Relaxed structures: Ce2S3

The outermost plane of S on both faces of a (001) film of Ce2S3 was replaced by O, Se or Te. The film has 10 atoms in its cell. They relaxed, at the in-plane lattice that an earlier step gave it.

A (001) film of Ce2S3, about 8 Å thick, spin-polarized, relaxed in PBEsol:
10
Lattice="7.3346 0 0 0 3.9709 0 0 0 19.6923" pbc="T T F"
S 6.702 2.978 6.341
Ce 1.034 0.993 7.144
S 3.6 0.993 8.206
Ce 5.395 2.978 8.887
S 1.011 2.978 9.07
S 6.324 0.993 10.622
Ce 1.939 0.993 10.806
S 3.734 2.978 11.486
Ce 6.301 2.978 12.549
S 0.633 0.993 13.352

A (001) film of Ce2S3, about 8 Å thick, with O for the outermost S, spin-polarized, relaxed in PBEsol:
10
Lattice="7.3346 0 0 0 3.9709 0 0 0 20.0106" pbc="T T F"
S 3.025 0.993 7.086
O 6.667 2.978 7.734
Ce 0.446 0.993 8.212
Ce 4.461 2.978 8.29
S 1.841 2.978 9.913
S 5.494 0.993 10.098
Ce 2.873 0.993 11.721
Ce 6.889 2.978 11.798
O 0.667 0.993 12.276
S 4.31 2.978 12.925

A (001) film of Ce2S3, about 8 Å thick, with Se for the outermost S, spin-polarized, relaxed in PBEsol:
10
Lattice="7.3346 0 0 0 3.9709 0 0 0 20.0106" pbc="T T F"
Se 6.61 2.978 6.348
Ce 1.1 0.993 7.24
S 3.619 0.993 8.397
Ce 5.407 2.978 9.1
S 0.993 2.978 9.16
Ce 1.927 0.993 10.911
S 6.342 0.993 10.85
S 3.716 2.978 11.613
Ce 6.234 2.978 12.77
Se 0.725 0.993 13.663

A (001) film of Ce2S3, about 8 Å thick, with Te for the outermost S, spin-polarized, relaxed in PBEsol:
10
Lattice="7.3346 0 0 0 3.9709 0 0 0 20.0106" pbc="T T F"
Te 6.45 2.978 6.114
Ce 1.193 0.993 7.173
S 3.645 0.993 8.434
S 0.969 2.978 9.074
Ce 5.419 2.978 9.164
Ce 1.915 0.993 10.847
S 6.366 0.993 10.936
S 3.689 2.978 11.576
Ce 6.141 2.978 12.838
Te 0.884 0.993 13.897
